Computed properties of Hf5TiPdSb (Pmm2)

This crystal was modelled from Ti6PdSb (Pm-3) by replacing 83.3% of the Ti by Hf in an ordered pattern.

Structure relaxed by r2SCAN in our DFT code. Relaxed separately: the hybrid HISS (our DFT code) and PBEsol (our DFT code).

Computing times, on virtual CPUs of a shared AMD EPYC server
Method | k-points | One run
r2SCAN (our DFT code) | 7×7×7 | 3 min on 1 CPU
PBEsol (our DFT code) | 7×7×7 | 95 s on 1 CPU
LAK (VASP) | 7×7×7 | not given
HISS (our DFT code) | 6×6×6 | 2.1 min on 8 CPUs
One run is the wall time to compute the 8-atom cell from scratch, at fixed geometry with those k-points, plus any analysis of its bands, orbitals and charges, which differs between methods.

HISS tends to make a metal's bands too wide and its moments too large, so a GGA is often nearer to measurement. HISS is a doubly range-separated hybrid on PBE, with exact exchange only at middle range. The density of states is a broadened average over interpolated bands, and can be 20% or more from the value at the Fermi level itself.

Property | Method and value
Formation energy (eV/atom) | r2SCAN gives −0.299, PBEsol gives −0.319
Volume per atom (Å³) | r2SCAN gives 19.99, HISS gives 20.14, PBEsol gives 19.43
Bulk modulus (GPa) | r2SCAN gives 125, PBEsol gives 128
Density of states within 0.4 eV of E_F (states/eV per atom) | r2SCAN gives 0.92, HISS gives 0.64, PBEsol gives 0.97
Shear modulus (GPa) | r2SCAN gives 58, PBEsol gives 58
Debye temperature from elasticity (K) | r2SCAN gives 269, PBEsol gives 266

It has no band gap in r2SCAN, and the states at the Fermi level are mainly Hf d. It has none in HISS either.

At 0 K, PBEsol finds no imaginary vibration at the zone centre. Its r2SCAN energy of mixing from Ti6PdSb and Hf6PdSb in the Pm-3 structure is +14 meV/atom.

{"space_group": "Pmm2 (No. 25)", "abc_angstrom": [5.439, 5.465, 5.381], "angles": [90, 90, 90], "sites": [["Hf", "2e", 0.2439, 0, 0.505], ["Hf", "2h", 0.5, 0.2449, 0.0002], ["Hf", "1b", 0, 0.5, 0.2369], ["Ti", "1b", 0, 0.5, 0.7493], ["Pd", "1a", 0, 0, 0.0006], ["Sb", "1d", 0.5, 0.5, 0.503]]}